Crystal record: Ga3BNP3 (Amm2)

The starting structure is that of GaP (F-43m), with 1/4 of the Ga replaced by B and 1/4 of the P replaced by N in one ordered arrangement.

We optimised the atoms and lattice with plane-wave PBEsol in VASP, keeping the symmetry. For comparison we relaxed it with the machine-learned potential MACE-MPA-0 and r2SCAN+D3(BJ) (GPAW).

Computing times, on virtual CPUs of a shared server
Method | k-points | One run
PBEsol (VASP) | 7×4×4 | not given
r2SCAN+D3(BJ) (GPAW) | 7×4×4 | 3.7 min on 2 CPUs
HSE06 (VASP) | 4×2×2 | not given
MACE-MPA-0 | n/a | under 1 s on 1 CPU
One run is the wall time to compute the 8-atom cell from scratch, at fixed geometry with those k-points, plus any analysis of its bands, orbitals and charges, which differs between methods.

The formation energy's elemental references include orthorhombic P.

The crystal is orthorhombic, Amm2 (No. 38), with a = 3.484 Å, b = 7.087 Å, c = 10.052 Å. Its sites are B 2b (1/2, 0, 0.5019); N 2a (0, 0, 0.8754); P 4e (1/2, 0.273, 0.1127), 2a (0, 0, 0.3938); Ga 4d (0, 0.274, 0.2618), 2b (1/2, 0, 0.9799). B has 4 P at 1.96 to 2.05 Å.

Property | PBEsol | MACE-MPA-0 | r2SCAN+D3(BJ)
Formation energy (eV/atom) | −0.318 | −0.224 | −0.377
Volume per atom (Å³) | 15.51 | 16.01 | 15.69
Bulk modulus (GPa) | 116 | 66 | n/a

It has no band gap in PBEsol.

At 0 K, PBEsol finds no imaginary vibration at the zone centre.